Relaxed structures: CdHgZn2S4

Biaxial strain was applied to CdHgZn2S4 in the (0001) plane. Positive strain is tensile. Indices refer to the conventional cell of the ordered crystal (P3m1). The atoms and the rest of the lattice relaxed, so that the only stress is the imposed one.

CdHgZn2S4 (P3m1), -2% biaxial strain in the (0001) plane, relaxed in r2SCAN (VASP):
{"group": "P3m1", "cell": {"a": 3.887, "c": 13.428}, "sites": [["Cd", "1a", 0, 0, 0.4943], ["Hg", "1b", "1/3", "2/3", 0.7687], ["S", "1a", 0, 0, 0.1846], ["S", "1a", 0, 0, 0.681], ["S", "1b", "1/3", "2/3", 0.4133], ["S", "1b", "1/3", "2/3", 0.9554], ["Zn", "1a", 0, 0, 0.0114], ["Zn", "1b", "1/3", "2/3", 0.2412]]}

CdHgZn2S4 (P3m1), -1% biaxial strain in the (0001) plane, relaxed in r2SCAN (VASP):
{"group": "P3m1", "cell": {"a": 3.927, "c": 13.332}, "sites": [["Cd", "1a", 0, 0, 0.4933], ["Hg", "1b", "1/3", "2/3", 0.7673], ["S", "1a", 0, 0, 0.1856], ["S", "1a", 0, 0, 0.682], ["S", "1b", "1/3", "2/3", 0.4143], ["S", "1b", "1/3", "2/3", 0.9562], ["Zn", "1a", 0, 0, 0.0109], ["Zn", "1b", "1/3", "2/3", 0.2404]]}

CdHgZn2S4 (P3m1), +1% biaxial strain in the (0001) plane, relaxed in r2SCAN (VASP):
{"group": "P3m1", "cell": {"a": 4.006, "c": 13.142}, "sites": [["Cd", "1a", 0, 0, 0.4913], ["Hg", "1b", "1/3", "2/3", 0.7641], ["S", "1a", 0, 0, 0.1874], ["S", "1a", 0, 0, 0.6836], ["S", "1b", "1/3", "2/3", 0.4169], ["S", "1b", "1/3", "2/3", 0.9572], ["Zn", "1a", 0, 0, 0.0097], ["Zn", "1b", "1/3", "2/3", 0.2399]]}

CdHgZn2S4 (P3m1), +1% biaxial strain in the (0001) plane, relaxed in PBE (GPAW):
{"group": "P3m1", "cell": {"a": 4.051, "c": 13.226}, "sites": [["Cd", "1a", 0, 0, 0.4907], ["Hg", "1b", "1/3", "2/3", 0.7625], ["S", "1a", 0, 0, 0.1881], ["S", "1a", 0, 0, 0.6831], ["S", "1b", "1/3", "2/3", 0.4185], ["S", "1b", "1/3", "2/3", 0.9569], ["Zn", "1a", 0, 0, 0.0096], ["Zn", "1b", "1/3", "2/3", 0.2407]]}

CdHgZn2S4 (P3m1), +2% biaxial strain in the (0001) plane, relaxed in r2SCAN (VASP):
{"group": "P3m1", "cell": {"a": 4.046, "c": 13.044}, "sites": [["Cd", "1a", 0, 0, 0.4903], ["Hg", "1b", "1/3", "2/3", 0.7624], ["S", "1a", 0, 0, 0.1882], ["S", "1a", 0, 0, 0.6845], ["S", "1b", "1/3", "2/3", 0.4182], ["S", "1b", "1/3", "2/3", 0.9576], ["Zn", "1a", 0, 0, 0.0089], ["Zn", "1b", "1/3", "2/3", 0.2398]]}

CdHgZn2S4 (P3m1), +2% biaxial strain in the (0001) plane, relaxed in PBE (GPAW):
{"group": "P3m1", "cell": {"a": 4.092, "c": 13.134}, "sites": [["Cd", "1a", 0, 0, 0.4897], ["Hg", "1b", "1/3", "2/3", 0.761], ["S", "1a", 0, 0, 0.1889], ["S", "1a", 0, 0, 0.6839], ["S", "1b", "1/3", "2/3", 0.4197], ["S", "1b", "1/3", "2/3", 0.9574], ["Zn", "1a", 0, 0, 0.009], ["Zn", "1b", "1/3", "2/3", 0.2404]]}

CdHgZn2S4 (P3m1), +2% biaxial strain in the (0001) plane, other dimensions held, relaxed in r2SCAN (VASP):
{"group": "P3m1", "cell": {"a": 4.046, "c": 13.238}, "sites": [["Cd", "1a", 0, 0, 0.491], ["Hg", "1b", "1/3", "2/3", 0.7633], ["S", "1a", 0, 0, 0.1875], ["S", "1a", 0, 0, 0.6838], ["S", "1b", "1/3", "2/3", 0.4173], ["S", "1b", "1/3", "2/3", 0.9569], ["Zn", "1a", 0, 0, 0.0099], ["Zn", "1b", "1/3", "2/3", 0.2403]]}

CdHgZn2S4 (P3m1), +2% biaxial strain in the (0001) plane, other dimensions held, relaxed in PBE (GPAW):
{"group": "P3m1", "cell": {"a": 4.092, "c": 13.318}, "sites": [["Cd", "1a", 0, 0, 0.4904], ["Hg", "1b", "1/3", "2/3", 0.7617], ["S", "1a", 0, 0, 0.1882], ["S", "1a", 0, 0, 0.6833], ["S", "1b", "1/3", "2/3", 0.419], ["S", "1b", "1/3", "2/3", 0.9566], ["Zn", "1a", 0, 0, 0.0097], ["Zn", "1b", "1/3", "2/3", 0.2411]]}
